Relaxed structures: ZrGeS3Se

The amount of P in ZrGeS3Se was varied, by putting it in place of one S atom (site 2 of 3) in cells of 24 and 12 atoms. In each cell the atoms and the lattice relaxed.

P substituting for S (site 2 of 3) in ZrGeS3Se (P3m1), 8.33% P, relaxed in PBE+D3(BJ) (VASP):
{"group": "P3m1", "cell": {"a": 7.078, "c": 11.617}, "sites": [["Ge", "1c", "2/3", "1/3", 0.373], ["Ge", "3d", 0.1666, 0.3332, 0.3729], ["P", "1a", 0, 0, 0.0164], ["S", "1a", 0, 0, 0.4905], ["S", "1b", "1/3", "2/3", 0.2567], ["S", "3d", 0.0005, 0.5002, 0.4906], ["S", "3d", 0.0016, 0.5008, 0.0108], ["S", "3d", 0.3328, 0.1664, 0.2561], ["Se", "1c", "2/3", "1/3", 0.7342], ["Se", "3d", 0.1671, 0.3341, 0.7341], ["Zr", "1b", "1/3", "2/3", 0.8832], ["Zr", "3d", 0.3309, 0.1654, 0.8841]]}

P substituting for S (site 2 of 3) in ZrGeS3Se (P3m1), 16.7% P, relaxed in PBE+D3(BJ) (VASP):
12
Lattice="1.7589 -3.0465 0 -3.5178 0 0 0 0 -23.216" pbc="T T T"
Zr 0 -2.031 -21.847
Se -1.759 -1.016 -20.122
S 0 0 -17.35
Ge -1.759 -1.016 -15.974
S 0 -2.031 -14.617
S 0 0 -11.713
Zr 0 -2.031 -10.221
Se -1.759 -1.016 -8.495
S 0 0 -5.662
Ge -1.759 -1.016 -4.289
S 0 -2.031 -2.918
P 0 0 -0.284
